Relaxed structures: CoAg

Films of CoAg with (10-10) faces were cut to different thicknesses. Each has the bulk's composition, and bare surfaces. The in-plane lattice was held at the bulk's, and all atoms relaxed.

CoAg (P63/mmc), spin-polarized, relaxed in PBEsol (VASP):
{"group": "P6_3/mmc", "cell": {"a": 2.666, "c": 8.92}, "sites": [["Ag", "2a", 0, 0, 0], ["Co", "2c", "1/3", "2/3", 0.25]]}

The (10-10) surface of CoAg (P63/mmc), 4.6 Å film, spin-polarized, relaxed in PBEsol (VASP):
8
Lattice="2.6655 0 0 0 8.9195 0 0 0 16.8537" pbc="T T F"
Ag 1.333 4.465 7.148
Ag 1.333 8.915 7.148
Co 0 2.23 7.499
Co 0 6.69 7.568
Co 1.333 2.23 9.285
Co 1.333 6.69 9.354
Ag 0 0.005 9.705
Ag 0 4.455 9.705

The (10-10) surface of CoAg (P63/mmc), 6.9 Å film, spin-polarized, relaxed in PBEsol (VASP):
12
Lattice="2.6655 0 0 0 8.9195 0 0 0 19.1659" pbc="T T F"
Ag 1.333 4.471 7.092
Ag 1.333 8.908 7.092
Co 0 2.23 7.65
Co 0 6.69 7.752
Co 1.333 2.23 9.523
Ag 0 0 9.583
Ag 0 4.46 9.583
Co 1.333 6.69 9.643
Co 0 2.23 11.414
Co 0 6.69 11.516
Ag 1.333 0.011 12.074
Ag 1.333 4.449 12.074

The (10-10) surface of CoAg (P63/mmc), 9.2 Å film, spin-polarized, relaxed in PBEsol (VASP):
16
Lattice="2.6655 0 0 0 8.9195 0 0 0 21.4781" pbc="T T F"
Ag 1.333 4.507 7.059
Ag 1.333 8.872 7.059
Co 0 2.23 7.64
Co 0 6.69 7.995
Co 1.333 2.23 9.523
Ag 0 4.461 9.519
Ag 0 8.919 9.519
Co 1.333 6.69 9.967
Co 0 2.23 11.511
Ag 1.333 0.001 11.959
Ag 1.333 4.459 11.959
Co 0 6.69 11.956
Co 1.333 2.23 13.484
Co 1.333 6.69 13.838
Ag 0 0.047 14.42
Ag 0 4.413 14.42
